Relaxed structures: Ga6N2PAs3

In Ga6N2PAs3, one N atom in 4 (site 2 of 2) was replaced by C, O or S. All runs used one cell of 24 atoms, in which the atoms and the lattice relaxed.

Ga6N2PAs3 (P1), relaxed in r2SCAN:
24
Lattice="0.0001 7.4286 0.0001 2.1583 3.7143 -6.0678 -7.4449 -1.8573 -6.0293" pbc="T T T"
P -4.21 3.714 -8.28
P -4.21 7.429 -8.28
Ga -0.622 5.571 -7.818
Ga -0.622 9.286 -7.818
Ga -3.825 1.857 -6.85
Ga -3.825 5.571 -6.85
N -1.889 1.857 -6.289
N -1.889 5.571 -6.289
Ga -7.013 1.857 -5.959
Ga -7.013 5.572 -5.959
N -5.171 1.857 -5.31
Ga -1.48 3.714 -5.331
N -5.171 5.572 -5.31
Ga -1.48 7.429 -5.331
As 0.774 3.714 -4.433
As 0.774 7.428 -4.433
Ga -5.037 0 -4.251
Ga -5.037 3.714 -4.251
As -2.86 0 -3.29
As -2.86 3.714 -3.29
Ga 1.025 1.856 -3.013
Ga 1.025 5.571 -3.013
As -0.387 1.857 -1.159
As -0.387 5.572 -1.159

Ga6N2PAs3 (P1), relaxed in PBEsol:
24
Lattice="-0.0002 7.403 -0.0001 2.156 3.7015 -6.0593 -7.44 -1.8504 -6.0216" pbc="T T T"
P -4.209 3.702 -8.276
P -4.209 7.403 -8.276
Ga -0.64 5.552 -7.797
Ga -0.64 9.254 -7.797
Ga -3.825 1.851 -6.842
Ga -3.825 5.552 -6.842
N -1.898 1.851 -6.271
N -1.898 5.553 -6.271
Ga -6.986 1.851 -5.951
Ga -6.986 5.552 -5.951
N -5.153 1.851 -5.299
Ga -1.487 3.702 -5.335
N -5.153 5.552 -5.299
Ga -1.487 7.403 -5.335
As 0.776 3.702 -4.445
As 0.775 7.403 -4.445
Ga -5.028 0 -4.249
Ga -5.028 3.702 -4.249
As -2.847 0 -3.278
As -2.847 3.702 -3.278
Ga 1.019 1.851 -3.007
Ga 1.019 5.553 -3.007
As -0.402 1.85 -1.153
As -0.402 5.552 -1.154

Ga6N2PAs3 (P1), relaxed in HSE06:
24
Lattice="0.0001 7.4346 0.0001 2.1614 3.7173 -6.0742 -7.454 -1.8588 -6.0351" pbc="T T T"
P -4.216 3.717 -8.288
P -4.216 7.435 -8.288
Ga -0.628 5.576 -7.82
Ga -0.628 9.293 -7.82
Ga -3.829 1.859 -6.851
Ga -3.829 5.576 -6.851
N -1.893 1.859 -6.293
N -1.893 5.576 -6.293
Ga -7.013 1.859 -5.971
Ga -7.013 5.577 -5.971
N -5.176 1.859 -5.313
Ga -1.48 3.717 -5.336
N -5.176 5.576 -5.313
Ga -1.48 7.435 -5.336
As 0.778 3.716 -4.445
As 0.778 7.434 -4.445
Ga -5.044 0 -4.255
Ga -5.044 3.718 -4.255
As -2.863 0 -3.291
As -2.863 3.717 -3.291
Ga 1.022 1.858 -3.021
Ga 1.022 5.575 -3.02
As -0.39 1.859 -1.16
As -0.39 5.577 -1.16

C substituting for N (site 2 of 2) in Ga6N2PAs3 (P1), 1 in 4, relaxed in r2SCAN:
24
Lattice="-0.0013 7.2941 -0.0002 2.1362 3.6469 -6.1208 -7.5446 -1.8221 -6.1435" pbc="T T T"
Ga -6.461 3.657 -9.134
P -4.282 3.647 -8.404
P -4.313 7.298 -8.413
Ga -0.712 5.47 -7.912
Ga -0.728 9.119 -7.903
Ga -3.881 1.823 -6.931
Ga -3.881 5.474 -6.947
C -1.959 1.823 -6.362
N -1.948 5.473 -6.371
Ga -7.101 1.828 -6.033
Ga -7.083 5.469 -6.035
N -5.274 1.824 -5.393
Ga -1.55 3.608 -5.435
N -5.242 5.474 -5.402
Ga -1.556 7.332 -5.438
As 0.735 3.669 -4.486
As 0.714 7.269 -4.497
Ga -5.078 0.012 -4.314
Ga -5.085 3.638 -4.311
As -2.882 -0.014 -3.368
As -2.885 3.663 -3.366
Ga 1.048 1.813 -3.032
As -0.425 1.821 -1.194
As -0.425 5.473 -1.193

C substituting for N (site 2 of 2) in Ga6N2PAs3 (P1), 1 in 4, relaxed in PBEsol:
24
Lattice="-0.0016 7.2639 -0.0002 2.1334 3.6317 -6.1125 -7.537 -1.8143 -6.1358" pbc="T T T"
Ga -6.462 3.644 -9.116
P -4.278 3.63 -8.397
P -4.313 7.27 -8.407
Ga -0.723 5.448 -7.894
Ga -0.744 9.082 -7.883
Ga -3.882 1.815 -6.92
Ga -3.881 5.452 -6.939
N -1.955 5.45 -6.355
C -1.968 1.815 -6.346
Ga -7.077 1.82 -6.028
Ga -7.058 5.446 -6.028
N -5.256 1.816 -5.382
Ga -1.551 3.597 -5.436
N -5.224 5.451 -5.39
Ga -1.556 7.298 -5.439
As 0.734 3.658 -4.497
As 0.714 7.235 -4.51
Ga -5.066 0.011 -4.309
Ga -5.073 3.624 -4.306
As -2.865 -0.015 -3.358
As -2.868 3.649 -3.357
Ga 1.037 1.804 -3.031
As -0.437 1.813 -1.188
As -0.442 5.451 -1.185

C substituting for N (site 2 of 2) in Ga6N2PAs3 (P1), 1 in 4, relaxed in HSE06:
24
Lattice="-0.0013 7.2778 -0.0002 2.1371 3.6388 -6.142 -7.5611 -1.8181 -6.1696" pbc="T T T"
Ga -6.479 3.65 -9.164
P -4.292 3.639 -8.438
P -4.324 7.281 -8.447
Ga -0.727 5.458 -7.936
Ga -0.746 9.099 -7.928
Ga -3.893 1.819 -6.952
Ga -3.891 5.462 -6.969
C -1.97 1.819 -6.383
N -1.958 5.46 -6.394
Ga -7.106 1.824 -6.056
Ga -7.087 5.457 -6.057
Ga -1.556 3.603 -5.46
Ga -1.562 7.313 -5.464
N -5.284 1.819 -5.412
N -5.25 5.462 -5.422
As 0.737 3.663 -4.514
As 0.716 7.251 -4.526
Ga -5.087 0.012 -4.333
Ga -5.093 3.63 -4.329
As -2.885 -0.014 -3.382
As -2.888 3.655 -3.38
Ga 1.046 1.808 -3.04
As -0.433 1.817 -1.201
As -0.434 5.461 -1.199

O substituting for N (site 2 of 2) in Ga6N2PAs3 (P1), 1 in 4, relaxed in r2SCAN:
24
Lattice="-0.0378 7.6444 -0.0324 2.1359 3.8372 -6.0575 -7.4243 -1.8481 -5.9952" pbc="T T T"
P -4.235 3.913 -8.279
P -4.216 7.731 -8.225
Ga -0.614 5.753 -7.839
Ga -0.683 9.629 -7.806
Ga -3.907 2.049 -6.846
Ga -3.882 5.784 -6.845
O -1.986 2.351 -6.386
N -1.912 5.655 -6.299
Ga -7.027 1.975 -5.925
Ga -7.048 5.788 -5.928
N -5.179 2.003 -5.292
Ga -1.541 3.928 -5.309
N -5.198 5.787 -5.306
Ga -1.446 7.227 -5.213
As 0.721 3.824 -4.389
As 0.763 7.656 -4.367
Ga -5.056 0.045 -4.285
Ga -5.077 3.884 -4.262
As -2.877 0.005 -3.287
As -2.91 3.861 -3.235
Ga 1.011 1.945 -2.969
Ga 0.972 5.725 -3.001
As -0.39 1.901 -1.101
As -0.43 5.733 -1.12

O substituting for N (site 2 of 2) in Ga6N2PAs3 (P1), 1 in 4, relaxed in PBEsol:
24
Lattice="-0.0323 7.6257 -0.0232 2.1401 3.8222 -6.0373 -7.4095 -1.856 -5.9744" pbc="T T T"
P -4.224 3.889 -8.253
P -4.202 7.698 -8.197
Ga -0.616 5.723 -7.807
Ga -0.677 9.585 -7.753
Ga -3.896 2.025 -6.822
Ga -3.868 5.758 -6.821
O -1.978 2.297 -6.33
N -1.91 5.639 -6.276
Ga -6.993 1.959 -5.9
Ga -7.01 5.762 -5.905
N -5.152 1.981 -5.262
Ga -1.532 3.916 -5.29
N -5.168 5.762 -5.275
Ga -1.44 7.234 -5.213
As 0.733 3.813 -4.389
As 0.773 7.645 -4.358
Ga -5.041 0.041 -4.271
Ga -5.06 3.871 -4.246
As -2.861 -0.01 -3.267
As -2.891 3.846 -3.214
Ga 1.001 1.944 -2.955
Ga 0.963 5.711 -2.994
As -0.4 1.899 -1.085
As -0.43 5.719 -1.105

O substituting for N (site 2 of 2) in Ga6N2PAs3 (P1), 1 in 4, relaxed in HSE06:
24
Lattice="-0.039 7.6606 -0.0348 2.1374 3.8469 -6.0662 -7.4414 -1.8491 -6.0057" pbc="T T T"
P -4.243 3.926 -8.295
P -4.228 7.752 -8.244
Ga -0.623 5.773 -7.846
Ga -0.696 9.652 -7.813
Ga -3.917 2.058 -6.856
Ga -3.894 5.802 -6.855
O -1.997 2.367 -6.402
N -1.92 5.671 -6.308
Ga -7.034 1.982 -5.943
Ga -7.058 5.802 -5.941
N -5.19 2.009 -5.305
Ga -1.551 3.936 -5.325
N -5.21 5.804 -5.319
Ga -1.445 7.207 -5.192
As 0.719 3.837 -4.401
As 0.768 7.675 -4.381
Ga -5.071 0.049 -4.305
Ga -5.091 3.895 -4.279
As -2.892 0.006 -3.286
As -2.921 3.872 -3.241
Ga 1.01 1.955 -2.975
Ga 0.976 5.741 -3.005
As -0.394 1.904 -1.101
As -0.435 5.746 -1.122

S substituting for N (site 2 of 2) in Ga6N2PAs3 (P1), 1 in 4, relaxed in r2SCAN:
24
Lattice="0.0007 7.6513 0.0011 2.1916 3.8249 -6.1304 -7.5518 -1.9144 -6.0897" pbc="T T T"
Ga -6.403 3.84 -9.08
P -4.283 7.616 -8.381
P -4.202 3.85 -8.348
Ga -0.396 9.562 -8.153
Ga -0.588 5.736 -7.901
Ga -4.196 1.898 -7.01
Ga -3.894 5.744 -6.898
S -1.872 1.903 -6.321
N -1.892 5.741 -6.344
Ga -7.193 1.891 -5.993
Ga -7.124 5.76 -6.013
N -5.336 1.897 -5.378
N -5.262 5.747 -5.383
Ga -1.429 4.111 -5.24
Ga -1.456 7.368 -5.249
Ga -5.153 -0.023 -4.375
Ga -5.171 3.849 -4.374
As 0.844 3.859 -4.402
As 0.789 7.622 -4.406
As -2.957 3.788 -3.35
As -2.954 0.036 -3.348
Ga 1.031 1.904 -3.049
As -0.385 1.91 -1.165
As -0.314 5.743 -1.143

S substituting for N (site 2 of 2) in Ga6N2PAs3 (P1), 1 in 4, relaxed in PBEsol:
24
Lattice="0.001 7.638 0.0009 2.1874 3.8185 -6.1144 -7.536 -1.9112 -6.0734" pbc="T T T"
Ga -6.395 3.833 -9.049
P -4.275 7.599 -8.367
P -4.188 3.845 -8.332
Ga -0.407 9.546 -8.127
Ga -0.596 5.727 -7.87
Ga -4.184 1.894 -6.997
Ga -3.884 5.734 -6.882
S -1.874 1.901 -6.295
N -1.897 5.731 -6.326
Ga -7.167 1.886 -5.976
Ga -7.093 5.751 -6.002
N -5.314 1.896 -5.358
N -5.238 5.735 -5.366
Ga -1.422 4.104 -5.231
Ga -1.453 7.357 -5.239
Ga -5.143 -0.021 -4.371
Ga -5.16 3.837 -4.37
As 0.851 3.855 -4.399
As 0.79 7.608 -4.399
As -2.947 0.042 -3.336
As -2.949 3.774 -3.34
Ga 1.021 1.903 -3.042
As -0.393 1.907 -1.156
As -0.324 5.733 -1.129

S substituting for N (site 2 of 2) in Ga6N2PAs3 (P1), 1 in 4, relaxed in HSE06:
24
Lattice="0.001 7.662 0.0013 2.1939 3.8302 -6.1376 -7.5674 -1.9176 -6.1" pbc="T T T"
Ga -6.414 3.845 -9.092
P -4.207 3.855 -8.361
P -4.292 7.625 -8.395
Ga -0.403 9.575 -8.159
Ga -0.595 5.744 -7.906
Ga -4.209 1.9 -7.019
Ga -3.902 5.752 -6.904
N -1.897 5.749 -6.35
S -1.88 1.905 -6.328
Ga -7.202 1.893 -6
Ga -7.129 5.767 -6.025
N -5.347 1.899 -5.387
N -5.27 5.755 -5.392
Ga -1.461 7.376 -5.256
Ga -1.432 4.121 -5.246
Ga -5.165 -0.023 -4.392
Ga -5.184 3.853 -4.39
As 0.847 3.865 -4.412
As 0.788 7.633 -4.413
As -2.964 0.036 -3.352
As -2.967 3.793 -3.355
Ga 1.032 1.907 -3.051
As -0.389 1.913 -1.163
As -0.316 5.75 -1.143
